Relaxed structures: SrRu2O6

Biaxial strain was applied to SrRu2O6 in the (10-10) plane. Positive strain is tensile. The atoms and the rest of the lattice relaxed, so that the only stress is the imposed one.

SrRu2O6 (P-31m), relaxed in rVV10 (Quantum ESPRESSO):
{"group": "P-31m", "cell": {"a": 5.331, "c": 5.059}, "sites": [["O", "6k", 0, 0.3834, 0.2938], ["Ru", "2d", "1/3", "2/3", 0.5], ["Sr", "1a", 0, 0, 0]]}

SrRu2O6 (P-31m), relaxed in r2SCAN+rVV10 (our DFT code):
{"group": "P-31m", "cell": {"a": 5.252, "c": 5.036}, "sites": [["O", "6k", 0, 0.3854, 0.2964], ["Ru", "2d", "1/3", "2/3", 0.5], ["Sr", "1a", 0, 0, 0]]}

SrRu2O6 (P-31m), relaxed in optB88-vdW (CP2K):
{"group": "P-31m", "cell": {"a": 5.319, "c": 5.1}, "sites": [["O", "6k", 0, 0.3841, 0.2962], ["Ru", "2d", "1/3", "2/3", 0.5], ["Sr", "1a", 0, 0, 0]]}

SrRu2O6 (P-31m), -1.6% biaxial strain in the (10-10) plane, relaxed in r2SCAN (our DFT code):
{"group": "C2/m", "cell": {"a": 5.174, "b": 9.241, "c": 5.026, "beta": 90.0}, "sites": [["O", "4i", 0.1117, 0.5, 0.7053], ["O", "8j", 0.1895, 0.1926, 0.7024], ["Ru", "4h", 0, 0.3351, 0.5], ["Sr", "2a", 0, 0, 0]]}

SrRu2O6 (P-31m), -1.6% biaxial strain in the (10-10) plane, relaxed in PBEsol (our DFT code):
{"group": "C2/m", "cell": {"a": 5.159, "b": 9.22, "c": 4.995, "beta": 90.0}, "sites": [["O", "4i", 0.1127, 0.5, 0.7056], ["O", "8j", 0.189, 0.1923, 0.7032], ["Ru", "4h", 0, 0.3351, 0.5], ["Sr", "2a", 0, 0, 0]]}

SrRu2O6 (P-31m), -1.6% biaxial strain in the (10-10) plane, relaxed in GAM (VASP):
{"group": "C2/m", "cell": {"a": 5.243, "b": 9.358, "c": 5.097, "beta": 90.0}, "sites": [["O", "4i", 0.1126, 0.5, 0.7046], ["O", "8j", 0.1901, 0.1924, 0.702], ["Ru", "4h", 0, 0.3351, 0.5], ["Sr", "2a", 0, 0, 0]]}

SrRu2O6 (P-31m), -1.6% biaxial strain in the (10-10) plane, relaxed in r2SCAN+rVV10 (our DFT code):
{"group": "C2/m", "cell": {"a": 5.168, "b": 9.235, "c": 4.955, "beta": 90.0}, "sites": [["O", "4i", 0.1108, 0.5, 0.7084], ["O", "8j", 0.1897, 0.1928, 0.7052], ["Ru", "4h", 0, 0.3352, 0.5], ["Sr", "2a", 0, 0, 0]]}

SrRu2O6 (P-31m), -0.8% biaxial strain in the (10-10) plane, relaxed in r2SCAN (our DFT code):
{"group": "C2/m", "cell": {"a": 5.216, "b": 9.175, "c": 5.067, "beta": 90.0}, "sites": [["O", "4i", 0.1136, 0.5, 0.7029], ["O", "8j", 0.1909, 0.1924, 0.7014], ["Ru", "4h", 0, 0.3343, 0.5], ["Sr", "2a", 0, 0, 0]]}

SrRu2O6 (P-31m), -0.8% biaxial strain in the (10-10) plane, relaxed in PBEsol (our DFT code):
{"group": "C2/m", "cell": {"a": 5.201, "b": 9.15, "c": 5.035, "beta": 90.0}, "sites": [["O", "4i", 0.1147, 0.5, 0.7033], ["O", "8j", 0.1903, 0.192, 0.7021], ["Ru", "4h", 0, 0.3342, 0.5], ["Sr", "2a", 0, 0, 0]]}

SrRu2O6 (P-31m), -0.8% biaxial strain in the (10-10) plane, relaxed in GAM (VASP):
{"group": "C2/m", "cell": {"a": 5.286, "b": 9.294, "c": 5.138, "beta": 90.0}, "sites": [["O", "4i", 0.1142, 0.5, 0.7023], ["O", "8j", 0.1912, 0.1923, 0.7009], ["Ru", "4h", 0, 0.3342, 0.5], ["Sr", "2a", 0, 0, 0]]}

SrRu2O6 (P-31m), -0.8% biaxial strain in the (10-10) plane, relaxed in r2SCAN+rVV10 (our DFT code):
{"group": "C2/m", "cell": {"a": 5.21, "b": 9.167, "c": 4.996, "beta": 90.0}, "sites": [["O", "4i", 0.1129, 0.5, 0.7059], ["O", "8j", 0.1911, 0.1926, 0.7042], ["Ru", "4h", 0, 0.3343, 0.5], ["Sr", "2a", 0, 0, 0]]}

SrRu2O6 (P-31m), +0.8% biaxial strain in the (10-10) plane, relaxed in r2SCAN (our DFT code):
{"group": "C2/m", "cell": {"a": 5.3, "b": 9.038, "c": 5.148, "beta": 90.0}, "sites": [["O", "4i", 0.1171, 0.5, 0.302], ["O", "8j", 0.1935, 0.1921, 0.3005], ["Ru", "4h", 0, 0.3323, 0.5], ["Sr", "2a", 0, 0, 0]]}

SrRu2O6 (P-31m), +0.8% biaxial strain in the (10-10) plane, relaxed in PBEsol (our DFT code):
{"group": "C2/m", "cell": {"a": 5.285, "b": 9.014, "c": 5.116, "beta": 90.0}, "sites": [["O", "4i", 0.118, 0.5, 0.3011], ["O", "8j", 0.1931, 0.1915, 0.3], ["Ru", "4h", 0, 0.3324, 0.5], ["Sr", "2a", 0, 0, 0]]}

SrRu2O6 (P-31m), +0.8% biaxial strain in the (10-10) plane, relaxed in GAM (VASP):
{"group": "C2/m", "cell": {"a": 5.371, "b": 9.167, "c": 5.221, "beta": 90.0}, "sites": [["O", "4i", 0.1168, 0.5, 0.6978], ["O", "8j", 0.1931, 0.1921, 0.699], ["Ru", "4h", 0, 0.3324, 0.5], ["Sr", "2a", 0, 0, 0]]}

SrRu2O6 (P-31m), +0.8% biaxial strain in the (10-10) plane, relaxed in r2SCAN+rVV10 (our DFT code):
{"group": "C2/m", "cell": {"a": 5.294, "b": 9.027, "c": 5.076, "beta": 90.0}, "sites": [["O", "4i", 0.1168, 0.5, 0.2992], ["O", "8j", 0.1937, 0.1923, 0.2977], ["Ru", "4h", 0, 0.3323, 0.5], ["Sr", "2a", 0, 0, 0]]}

SrRu2O6 (P-31m), +0.8% biaxial strain in the (10-10) plane, relaxed in HISS (our DFT code) (doubtful: the cells may differ in a second way, such as a distortion that only some of them made, so their differences needn't come from the stated change):
{"group": "C2/m", "cell": {"a": 5.246, "b": 8.926, "c": 5.149, "beta": 90.0}, "sites": [["O", "4i", 0.1225, 0.5, 0.3159], ["O", "8j", 0.1819, 0.1998, 0.2919], ["Ru", "4h", 0, 0.3277, 0.5], ["Sr", "2a", 0, 0, 0]]}

SrRu2O6 (P-31m), +1.6% biaxial strain in the (10-10) plane, relaxed in r2SCAN (our DFT code):
{"group": "C2/m", "cell": {"a": 5.342, "b": 8.973, "c": 5.189, "beta": 90.0}, "sites": [["O", "4i", 0.1184, 0.5, 0.3042], ["O", "8j", 0.1947, 0.1919, 0.3015], ["Ru", "4h", 0, 0.3314, 0.5], ["Sr", "2a", 0, 0, 0]]}

SrRu2O6 (P-31m), +1.6% biaxial strain in the (10-10) plane, relaxed in PBEsol (our DFT code):
{"group": "C2/m", "cell": {"a": 5.327, "b": 8.947, "c": 5.157, "beta": 90.0}, "sites": [["O", "4i", 0.1193, 0.5, 0.3033], ["O", "8j", 0.1945, 0.1913, 0.301], ["Ru", "4h", 0, 0.3315, 0.5], ["Sr", "2a", 0, 0, 0]]}

SrRu2O6 (P-31m), +1.6% biaxial strain in the (10-10) plane, relaxed in GAM (VASP):
{"group": "C2/m", "cell": {"a": 5.414, "b": 9.105, "c": 5.262, "beta": 90.0}, "sites": [["O", "4i", 0.1176, 0.5, 0.6957], ["O", "8j", 0.194, 0.192, 0.698], ["Ru", "4h", 0, 0.3315, 0.5], ["Sr", "2a", 0, 0, 0]]}

SrRu2O6 (P-31m), +1.6% biaxial strain in the (10-10) plane, relaxed in rVV10 (Quantum ESPRESSO):
{"group": "C2/m", "cell": {"a": 5.417, "b": 9.098, "c": 5.138, "beta": 90.0}, "sites": [["O", "4i", 0.1193, 0.5, 0.702], ["O", "8j", 0.1943, 0.1913, 0.7041], ["Ru", "4h", 0, 0.3315, 0.5], ["Sr", "2a", 0, 0, 0]]}

SrRu2O6 (P-31m), +1.6% biaxial strain in the (10-10) plane, relaxed in r2SCAN+rVV10 (our DFT code):
{"group": "C2/m", "cell": {"a": 5.336, "b": 8.961, "c": 5.116, "beta": 90.0}, "sites": [["O", "4i", 0.1182, 0.5, 0.3015], ["O", "8j", 0.195, 0.1921, 0.2987], ["Ru", "4h", 0, 0.3314, 0.5], ["Sr", "2a", 0, 0, 0]]}

SrRu2O6 (P-31m), +1.6% biaxial strain in the (10-10) plane, relaxed in HSE06 (our DFT code):
{"group": "C2/m", "cell": {"a": 5.307, "b": 8.912, "c": 5.241, "beta": 90.0}, "sites": [["O", "4i", 0.1189, 0.5, 0.6888], ["O", "8j", 0.1922, 0.1938, 0.6964], ["Ru", "4h", 0, 0.3305, 0.5], ["Sr", "2a", 0, 0, 0]]}

SrRu2O6 (P-31m), +1.6% biaxial strain in the (10-10) plane, relaxed in HISS (our DFT code) (doubtful: the cells may differ in a second way, such as a distortion that only some of them made, so their differences needn't come from the stated change):
{"group": "C2/m", "cell": {"a": 5.287, "b": 8.873, "c": 5.19, "beta": 90.0}, "sites": [["O", "4i", 0.1215, 0.5, 0.3173], ["O", "8j", 0.1832, 0.1997, 0.293], ["Ru", "4h", 0, 0.3269, 0.5], ["Sr", "2a", 0, 0, 0]]}

SrRu2O6 (P-31m), +1.6% biaxial strain in the (10-10) plane, relaxed in optB88-vdW (CP2K):
{"group": "C2/m", "cell": {"a": 5.405, "b": 9.076, "c": 5.179, "beta": 90.0}, "sites": [["O", "4i", 0.1184, 0.5, 0.3002], ["O", "8j", 0.1949, 0.1916, 0.2982], ["Ru", "4h", 0, 0.3315, 0.5], ["Sr", "2a", 0, 0, 0]]}

SrRu2O6 (P-31m), +1.6% biaxial strain in the (10-10) plane, other dimensions held, relaxed in r2SCAN (our DFT code):
{"group": "C2/m", "cell": {"a": 5.342, "b": 9.107, "c": 5.189, "beta": 90.0}, "sites": [["O", "4i", 0.1164, 0.5, 0.3046], ["O", "8j", 0.1938, 0.1925, 0.3029], ["Ru", "4h", 0, 0.3323, 0.5], ["Sr", "2a", 0, 0, 0]]}

SrRu2O6 (P-31m), +1.6% biaxial strain in the (10-10) plane, other dimensions held, relaxed in PBEsol (our DFT code):
{"group": "C2/m", "cell": {"a": 5.327, "b": 9.081, "c": 5.157, "beta": 90.0}, "sites": [["O", "4i", 0.117, 0.5, 0.3037], ["O", "8j", 0.1935, 0.192, 0.3025], ["Ru", "4h", 0, 0.3324, 0.5], ["Sr", "2a", 0, 0, 0]]}

SrRu2O6 (P-31m), +1.6% biaxial strain in the (10-10) plane, other dimensions held, relaxed in GAM (VASP):
{"group": "C2/m", "cell": {"a": 5.414, "b": 9.23, "c": 5.262, "beta": 90.0}, "sites": [["O", "4i", 0.1161, 0.5, 0.6955], ["O", "8j", 0.1934, 0.1924, 0.6968], ["Ru", "4h", 0, 0.3324, 0.5], ["Sr", "2a", 0, 0, 0]]}

SrRu2O6 (P-31m), +1.6% biaxial strain in the (10-10) plane, other dimensions held, relaxed in r2SCAN+rVV10 (our DFT code):
{"group": "C2/m", "cell": {"a": 5.336, "b": 9.096, "c": 5.116, "beta": 90.0}, "sites": [["O", "4i", 0.1162, 0.5, 0.3019], ["O", "8j", 0.194, 0.1926, 0.3002], ["Ru", "4h", 0, 0.3323, 0.5], ["Sr", "2a", 0, 0, 0]]}

SrRu2O6 (P-31m), +1.6% biaxial strain in the (10-10) plane, other dimensions held, relaxed in HISS (our DFT code) (doubtful: the cells may differ in a second way, such as a distortion that only some of them made, so their differences needn't come from the stated change):
{"group": "C2/m", "cell": {"a": 5.287, "b": 9.014, "c": 5.19, "beta": 90.0}, "sites": [["O", "4i", 0.1226, 0.5, 0.3187], ["O", "8j", 0.1816, 0.2007, 0.2944], ["Ru", "4h", 0, 0.3279, 0.5], ["Sr", "2a", 0, 0, 0]]}
